Relaxed structures: Hf2CoCu3Al2

A uniaxial stress strained Hf2CoCu3Al2 along [11-20]. Positive strain is tensile. The atoms and the rest of the lattice relaxed, so that the only stress is the imposed one.

Hf2CoCu3Al2 (P3m1), relaxed in PBEsol (our DFT code):
{"group": "P3m1", "cell": {"a": 4.125, "c": 7.906}, "sites": [["Al", "1c", "2/3", "1/3", 0.2596], ["Al", "1c", "2/3", "1/3", 0.7483], ["Co", "1a", 0, 0, 0.3248], ["Cu", "1a", 0, 0, 0.6561], ["Cu", "1b", "1/3", "2/3", 0.155], ["Cu", "1b", "1/3", "2/3", 0.8323], ["Hf", "1a", 0, 0, 0.9998], ["Hf", "1b", "1/3", "2/3", 0.4852]]}

Hf2CoCu3Al2 (P3m1), relaxed in GAM (VASP):
{"group": "P3m1", "cell": {"a": 4.183, "c": 7.989}, "sites": [["Al", "1c", "2/3", "1/3", 0.2573], ["Al", "1c", "2/3", "1/3", 0.7464], ["Co", "1a", 0, 0, 0.3245], ["Cu", "1a", 0, 0, 0.6564], ["Cu", "1b", "1/3", "2/3", 0.1584], ["Cu", "1b", "1/3", "2/3", 0.8305], ["Hf", "1a", 0, 0, 0], ["Hf", "1b", "1/3", "2/3", 0.4875]]}

Hf2CoCu3Al2 (P3m1), relaxed in r2SCAN+rVV10 (our DFT code):
{"group": "P3m1", "cell": {"a": 4.121, "c": 7.948}, "sites": [["Al", "1c", "2/3", "1/3", 0.2598], ["Al", "1c", "2/3", "1/3", 0.7484], ["Co", "1a", 0, 0, 0.3247], ["Cu", "1a", 0, 0, 0.6566], ["Cu", "1b", "1/3", "2/3", 0.1553], ["Cu", "1b", "1/3", "2/3", 0.8317], ["Hf", "1a", 0, 0, 0.9998], ["Hf", "1b", "1/3", "2/3", 0.4848]]}

Hf2CoCu3Al2 (P3m1), relaxed in HSE06 (our DFT code):
{"group": "P3m1", "cell": {"a": 4.147, "c": 8.015}, "sites": [["Al", "1c", "2/3", "1/3", 0.2638], ["Al", "1c", "2/3", "1/3", 0.7494], ["Co", "1a", 0, 0, 0.3225], ["Cu", "1a", 0, 0, 0.6557], ["Cu", "1b", "1/3", "2/3", 0.1552], ["Cu", "1b", "1/3", "2/3", 0.8312], ["Hf", "1a", 0, 0, 0.0012], ["Hf", "1b", "1/3", "2/3", 0.4821]]}

Hf2CoCu3Al2 (P3m1), -1.6% uniaxial strain along [11-20], relaxed in r2SCAN (our DFT code):
{"group": "Cm", "cell": {"a": 7.192, "b": 4.066, "c": 8.011, "beta": 90.17}, "sites": [["Al", "2a", 0.3329, 0, 0.7487], ["Al", "2a", 0.3339, 0, 0.2596], ["Co", "2a", 0.0013, 0, 0.3244], ["Cu", "2a", 0.0004, 0, 0.6566], ["Cu", "2a", 0.1652, 0.5, 0.8317], ["Cu", "2a", 0.167, 0.5, 0.1558], ["Hf", "2a", 0.1678, 0.5, 0.4847], ["Hf", "2a", 0.4982, 0.5, 0.9996]]}

Hf2CoCu3Al2 (P3m1), -1.6% uniaxial strain along [11-20], relaxed in PBEsol (our DFT code):
{"group": "Cm", "cell": {"a": 7.182, "b": 4.059, "c": 7.939, "beta": 90.2}, "sites": [["Al", "2a", 0.3328, 0, 0.7485], ["Al", "2a", 0.3339, 0, 0.2592], ["Co", "2a", 0.0015, 0, 0.3248], ["Cu", "2a", 0.0004, 0, 0.656], ["Cu", "2a", 0.1651, 0.5, 0.8324], ["Cu", "2a", 0.167, 0.5, 0.1553], ["Hf", "2a", 0.1679, 0.5, 0.4853], ["Hf", "2a", 0.498, 0.5, 0.9996]]}

Hf2CoCu3Al2 (P3m1), -1.6% uniaxial strain along [11-20], relaxed in GAM (VASP):
{"group": "Cm", "cell": {"a": 7.286, "b": 4.117, "c": 8.018, "beta": 90.17}, "sites": [["Al", "2a", 0.3329, 0, 0.7466], ["Al", "2a", 0.3339, 0, 0.2571], ["Co", "2a", 0.0015, 0, 0.3244], ["Cu", "2a", 0.0004, 0, 0.6565], ["Cu", "2a", 0.1652, 0.5, 0.8304], ["Cu", "2a", 0.1666, 0.5, 0.1587], ["Hf", "2a", 0.1686, 0.5, 0.4876], ["Hf", "2a", 0.4975, 0.5, 0.9998]]}

Hf2CoCu3Al2 (P3m1), -1.6% uniaxial strain along [11-20], relaxed in r2SCAN+rVV10 (our DFT code):
{"group": "Cm", "cell": {"a": 7.174, "b": 4.055, "c": 7.982, "beta": 90.17}, "sites": [["Al", "2a", 0.3329, 0, 0.7486], ["Al", "2a", 0.3339, 0, 0.2593], ["Co", "2a", 0.0013, 0, 0.3247], ["Cu", "2a", 0.0004, 0, 0.6565], ["Cu", "2a", 0.1652, 0.5, 0.8317], ["Cu", "2a", 0.167, 0.5, 0.1557], ["Hf", "2a", 0.1679, 0.5, 0.485], ["Hf", "2a", 0.4981, 0.5, 0.9995]]}

Hf2CoCu3Al2 (P3m1), -1.6% uniaxial strain along [11-20], relaxed in HSE06 (our DFT code):
{"group": "Cm", "cell": {"a": 7.222, "b": 4.081, "c": 8.049, "beta": 90.24}, "sites": [["Al", "2a", 0.3327, 0, 0.7497], ["Al", "2a", 0.334, 0, 0.2632], ["Co", "2a", 0.0016, 0, 0.3225], ["Cu", "2a", 0.0001, 0, 0.6558], ["Cu", "2a", 0.165, 0.5, 0.8312], ["Cu", "2a", 0.1675, 0.5, 0.1556], ["Hf", "2a", 0.1676, 0.5, 0.4822], ["Hf", "2a", 0.4982, 0.5, 0.0009]]}

Hf2CoCu3Al2 (P3m1), -0.8% uniaxial strain along [11-20], relaxed in r2SCAN (our DFT code):
{"group": "Cm", "cell": {"a": 7.174, "b": 4.099, "c": 7.993, "beta": 90.08}, "sites": [["Al", "2a", 0.3331, 0, 0.7486], ["Al", "2a", 0.3336, 0, 0.2599], ["Co", "2a", 0.0006, 0, 0.3244], ["Cu", "2a", 0.0002, 0, 0.6566], ["Cu", "2a", 0.166, 0.5, 0.8317], ["Cu", "2a", 0.1668, 0.5, 0.1556], ["Hf", "2a", 0.1672, 0.5, 0.4846], ["Hf", "2a", 0.4991, 0.5, 0.9997]]}

Hf2CoCu3Al2 (P3m1), -0.8% uniaxial strain along [11-20], relaxed in PBEsol (our DFT code):
{"group": "Cm", "cell": {"a": 7.162, "b": 4.092, "c": 7.922, "beta": 90.1}, "sites": [["Al", "2a", 0.3331, 0, 0.7484], ["Al", "2a", 0.3336, 0, 0.2594], ["Co", "2a", 0.0007, 0, 0.3249], ["Cu", "2a", 0.0002, 0, 0.6561], ["Cu", "2a", 0.1659, 0.5, 0.8323], ["Cu", "2a", 0.1668, 0.5, 0.1551], ["Hf", "2a", 0.1673, 0.5, 0.4852], ["Hf", "2a", 0.499, 0.5, 0.9997]]}

Hf2CoCu3Al2 (P3m1), -0.8% uniaxial strain along [11-20], relaxed in GAM (VASP):
{"group": "Cm", "cell": {"a": 7.265, "b": 4.15, "c": 8.004, "beta": 90.09}, "sites": [["Al", "2a", 0.3331, 0, 0.7465], ["Al", "2a", 0.3336, 0, 0.2572], ["Co", "2a", 0.0007, 0, 0.3244], ["Cu", "2a", 0.0002, 0, 0.6565], ["Cu", "2a", 0.166, 0.5, 0.8305], ["Cu", "2a", 0.1667, 0.5, 0.1586], ["Hf", "2a", 0.1676, 0.5, 0.4875], ["Hf", "2a", 0.4988, 0.5, 0.9999]]}

Hf2CoCu3Al2 (P3m1), -0.8% uniaxial strain along [11-20], relaxed in r2SCAN+rVV10 (our DFT code):
{"group": "Cm", "cell": {"a": 7.155, "b": 4.088, "c": 7.965, "beta": 90.08}, "sites": [["Al", "2a", 0.3331, 0, 0.7485], ["Al", "2a", 0.3336, 0, 0.2596], ["Co", "2a", 0.0006, 0, 0.3247], ["Cu", "2a", 0.0002, 0, 0.6566], ["Cu", "2a", 0.166, 0.5, 0.8317], ["Cu", "2a", 0.1668, 0.5, 0.1555], ["Hf", "2a", 0.1672, 0.5, 0.4849], ["Hf", "2a", 0.4991, 0.5, 0.9996]]}

Hf2CoCu3Al2 (P3m1), -0.8% uniaxial strain along [11-20], relaxed in HSE06 (our DFT code):
{"group": "Cm", "cell": {"a": 7.202, "b": 4.114, "c": 8.032, "beta": 90.12}, "sites": [["Al", "2a", 0.333, 0, 0.7496], ["Al", "2a", 0.3337, 0, 0.2635], ["Co", "2a", 0.0008, 0, 0.3225], ["Cu", "2a", 0.1659, 0.5, 0.8312], ["Cu", "2a", 0.1671, 0.5, 0.1554], ["Cu", "2a", 0.5, 0.5, 0.6557], ["Hf", "2a", 0.1671, 0.5, 0.4822], ["Hf", "2a", 0.4991, 0.5, 0.001]]}

Hf2CoCu3Al2 (P3m1), +0.8% uniaxial strain along [11-20], relaxed in r2SCAN (our DFT code):
{"group": "Cm", "cell": {"a": 7.141, "b": 4.165, "c": 7.96, "beta": 90.08}, "sites": [["Al", "2a", 0.1664, 0.5, 0.7484], ["Al", "2a", 0.1669, 0.5, 0.2604], ["Co", "2a", 0.0006, 0, 0.3244], ["Cu", "2a", 0.0001, 0, 0.6566], ["Cu", "2a", 0.3327, 0, 0.8317], ["Cu", "2a", 0.3335, 0, 0.1552], ["Hf", "2a", 0.3338, 0, 0.4845], ["Hf", "2a", 0.4991, 0.5, 0]]}

Hf2CoCu3Al2 (P3m1), +0.8% uniaxial strain along [11-20], relaxed in PBEsol (our DFT code):
{"group": "Cm", "cell": {"a": 7.127, "b": 4.157, "c": 7.891, "beta": 90.09}, "sites": [["Al", "2a", 0.1664, 0.5, 0.7482], ["Al", "2a", 0.167, 0.5, 0.2599], ["Co", "2a", 0.0007, 0, 0.3248], ["Cu", "2a", 0.0001, 0, 0.656], ["Cu", "2a", 0.3326, 0, 0.8323], ["Cu", "2a", 0.3335, 0, 0.1548], ["Hf", "2a", 0.3339, 0, 0.4851], ["Hf", "2a", 0.4991, 0.5, 0.9999]]}

Hf2CoCu3Al2 (P3m1), +0.8% uniaxial strain along [11-20], relaxed in GAM (VASP):
{"group": "Cm", "cell": {"a": 7.228, "b": 4.217, "c": 7.976, "beta": 90.09}, "sites": [["Al", "2a", 0.1665, 0.5, 0.7463], ["Al", "2a", 0.167, 0.5, 0.2575], ["Co", "2a", 0.0007, 0, 0.3245], ["Cu", "2a", 0.0002, 0, 0.6563], ["Cu", "2a", 0.3327, 0, 0.8306], ["Cu", "2a", 0.3334, 0, 0.1583], ["Hf", "2a", 0.3342, 0, 0.4874], ["Hf", "2a", 0.4988, 0.5, 0.0002]]}

Hf2CoCu3Al2 (P3m1), +0.8% uniaxial strain along [11-20], relaxed in r2SCAN+rVV10 (our DFT code):
{"group": "Cm", "cell": {"a": 7.122, "b": 4.154, "c": 7.932, "beta": 90.08}, "sites": [["Al", "2a", 0.1664, 0.5, 0.7483], ["Al", "2a", 0.1669, 0.5, 0.2601], ["Co", "2a", 0.0006, 0, 0.3247], ["Cu", "2a", 0.0001, 0, 0.6565], ["Cu", "2a", 0.3327, 0, 0.8317], ["Cu", "2a", 0.3335, 0, 0.1551], ["Hf", "2a", 0.3339, 0, 0.4848], ["Hf", "2a", 0.4991, 0.5, 0.9999]]}

Hf2CoCu3Al2 (P3m1), +0.8% uniaxial strain along [11-20], relaxed in HSE06 (our DFT code):
{"group": "Cm", "cell": {"a": 7.165, "b": 4.181, "c": 7.998, "beta": 90.12}, "sites": [["Al", "2a", 0.1663, 0.5, 0.7493], ["Al", "2a", 0.167, 0.5, 0.2642], ["Co", "2a", 0.0008, 0, 0.3226], ["Cu", "2a", 0.3326, 0, 0.8312], ["Cu", "2a", 0.3338, 0, 0.1549], ["Cu", "2a", 0.4999, 0.5, 0.6558], ["Hf", "2a", 0.3337, 0, 0.4819], ["Hf", "2a", 0.4991, 0.5, 0.0014]]}

Hf2CoCu3Al2 (P3m1), +1.6% uniaxial strain along [11-20], relaxed in r2SCAN (our DFT code):
{"group": "Cm", "cell": {"a": 7.126, "b": 4.198, "c": 7.944, "beta": 90.17}, "sites": [["Al", "2a", 0.1662, 0.5, 0.7482], ["Al", "2a", 0.1672, 0.5, 0.2608], ["Co", "2a", 0.0012, 0, 0.3244], ["Cu", "2a", 0.0002, 0, 0.6565], ["Cu", "2a", 0.3321, 0, 0.8318], ["Cu", "2a", 0.3338, 0, 0.155], ["Hf", "2a", 0.3343, 0, 0.4845], ["Hf", "2a", 0.4984, 0.5, 0.0001]]}

Hf2CoCu3Al2 (P3m1), +1.6% uniaxial strain along [11-20], relaxed in PBEsol (our DFT code):
{"group": "Cm", "cell": {"a": 7.11, "b": 4.19, "c": 7.876, "beta": 90.19}, "sites": [["Al", "2a", 0.1661, 0.5, 0.7481], ["Al", "2a", 0.1672, 0.5, 0.2602], ["Co", "2a", 0.0014, 0, 0.3248], ["Cu", "2a", 0.0002, 0, 0.6559], ["Cu", "2a", 0.332, 0, 0.8324], ["Cu", "2a", 0.3338, 0, 0.1546], ["Hf", "2a", 0.3344, 0, 0.4851], ["Hf", "2a", 0.4982, 0.5, 0.0001]]}

Hf2CoCu3Al2 (P3m1), +1.6% uniaxial strain along [11-20], relaxed in GAM (VASP):
{"group": "Cm", "cell": {"a": 7.211, "b": 4.25, "c": 7.963, "beta": 90.17}, "sites": [["Al", "2a", 0.1663, 0.5, 0.7462], ["Al", "2a", 0.1672, 0.5, 0.2577], ["Co", "2a", 0.0013, 0, 0.3246], ["Cu", "2a", 0.0003, 0, 0.6562], ["Cu", "2a", 0.3321, 0, 0.8307], ["Cu", "2a", 0.3334, 0, 0.1581], ["Hf", "2a", 0.335, 0, 0.4874], ["Hf", "2a", 0.4977, 0.5, 0.0003]]}

Hf2CoCu3Al2 (P3m1), +1.6% uniaxial strain along [11-20], relaxed in r2SCAN+rVV10 (our DFT code):
{"group": "Cm", "cell": {"a": 7.107, "b": 4.187, "c": 7.916, "beta": 90.16}, "sites": [["Al", "2a", 0.1662, 0.5, 0.7481], ["Al", "2a", 0.1672, 0.5, 0.2604], ["Co", "2a", 0.0012, 0, 0.3247], ["Cu", "2a", 0.0002, 0, 0.6564], ["Cu", "2a", 0.3321, 0, 0.8318], ["Cu", "2a", 0.3338, 0, 0.1549], ["Hf", "2a", 0.3343, 0, 0.4847], ["Hf", "2a", 0.4983, 0.5, 0]]}

Hf2CoCu3Al2 (P3m1), +1.6% uniaxial strain along [11-20], relaxed in HSE06 (our DFT code):
{"group": "Cm", "cell": {"a": 7.149, "b": 4.214, "c": 7.982, "beta": 90.24}, "sites": [["Al", "2a", 0.166, 0.5, 0.7491], ["Al", "2a", 0.1673, 0.5, 0.2645], ["Co", "2a", 0.0016, 0, 0.3226], ["Cu", "2a", 0.332, 0, 0.8312], ["Cu", "2a", 0.3343, 0, 0.1546], ["Cu", "2a", 0.4997, 0.5, 0.6558], ["Hf", "2a", 0.3341, 0, 0.4817], ["Hf", "2a", 0.4983, 0.5, 0.0016]]}

Hf2CoCu3Al2 (P3m1), +1.6% uniaxial strain along [11-20], other dimensions held, relaxed in r2SCAN (our DFT code):
{"group": "Cm", "cell": {"a": 7.157, "b": 4.198, "c": 7.976, "beta": 90.0}, "sites": [["Al", "2a", 0.1664, 0.5, 0.7484], ["Al", "2a", 0.1671, 0.5, 0.2609], ["Co", "2a", 0.0008, 0, 0.3241], ["Cu", "2a", 0.0002, 0, 0.6565], ["Cu", "2a", 0.3324, 0, 0.8317], ["Cu", "2a", 0.3337, 0, 0.155], ["Hf", "2a", 0.3341, 0, 0.4842], ["Hf", "2a", 0.4987, 0.5, 0.0002]]}

Hf2CoCu3Al2 (P3m1), +1.6% uniaxial strain along [11-20], other dimensions held, relaxed in PBEsol (our DFT code):
{"group": "Cm", "cell": {"a": 7.144, "b": 4.19, "c": 7.906, "beta": 90.0}, "sites": [["Al", "2a", 0.1663, 0.5, 0.7482], ["Al", "2a", 0.1671, 0.5, 0.2603], ["Co", "2a", 0.0009, 0, 0.3246], ["Cu", "2a", 0.0002, 0, 0.6559], ["Cu", "2a", 0.3323, 0, 0.8324], ["Cu", "2a", 0.3336, 0, 0.1546], ["Hf", "2a", 0.3342, 0, 0.4849], ["Hf", "2a", 0.4986, 0.5, 0.0002]]}

Hf2CoCu3Al2 (P3m1), +1.6% uniaxial strain along [11-20], other dimensions held, relaxed in GAM (VASP):
{"group": "Cm", "cell": {"a": 7.246, "b": 4.25, "c": 7.99, "beta": 90.0}, "sites": [["Al", "2a", 0.1664, 0.5, 0.7462], ["Al", "2a", 0.1671, 0.5, 0.2578], ["Co", "2a", 0.0009, 0, 0.3244], ["Cu", "2a", 0.0003, 0, 0.6562], ["Cu", "2a", 0.3324, 0, 0.8306], ["Cu", "2a", 0.3334, 0, 0.1582], ["Hf", "2a", 0.3347, 0, 0.4873], ["Hf", "2a", 0.4982, 0.5, 0.0004]]}

Hf2CoCu3Al2 (P3m1), +1.6% uniaxial strain along [11-20], other dimensions held, relaxed in r2SCAN+rVV10 (our DFT code):
{"group": "Cm", "cell": {"a": 7.138, "b": 4.187, "c": 7.948, "beta": 90.0}, "sites": [["Al", "2a", 0.1664, 0.5, 0.7483], ["Al", "2a", 0.1671, 0.5, 0.2605], ["Co", "2a", 0.0008, 0, 0.3245], ["Cu", "2a", 0.0002, 0, 0.6565], ["Cu", "2a", 0.3324, 0, 0.8318], ["Cu", "2a", 0.3336, 0, 0.155], ["Hf", "2a", 0.3341, 0, 0.4845], ["Hf", "2a", 0.4987, 0.5, 0.0001]]}

Hf2CoCu3Al2 (P3m1), +1.6% uniaxial strain along [11-20], other dimensions held, relaxed in HSE06 (our DFT code):
{"group": "Cm", "cell": {"a": 7.184, "b": 4.214, "c": 8.015, "beta": 90.0}, "sites": [["Al", "2a", 0.1663, 0.5, 0.7493], ["Al", "2a", 0.1671, 0.5, 0.2647], ["Co", "2a", 0.0009, 0, 0.3224], ["Cu", "2a", 0.3323, 0, 0.8312], ["Cu", "2a", 0.334, 0, 0.1547], ["Cu", "2a", 0.4999, 0.5, 0.6558], ["Hf", "2a", 0.334, 0, 0.4814], ["Hf", "2a", 0.4987, 0.5, 0.0017]]}
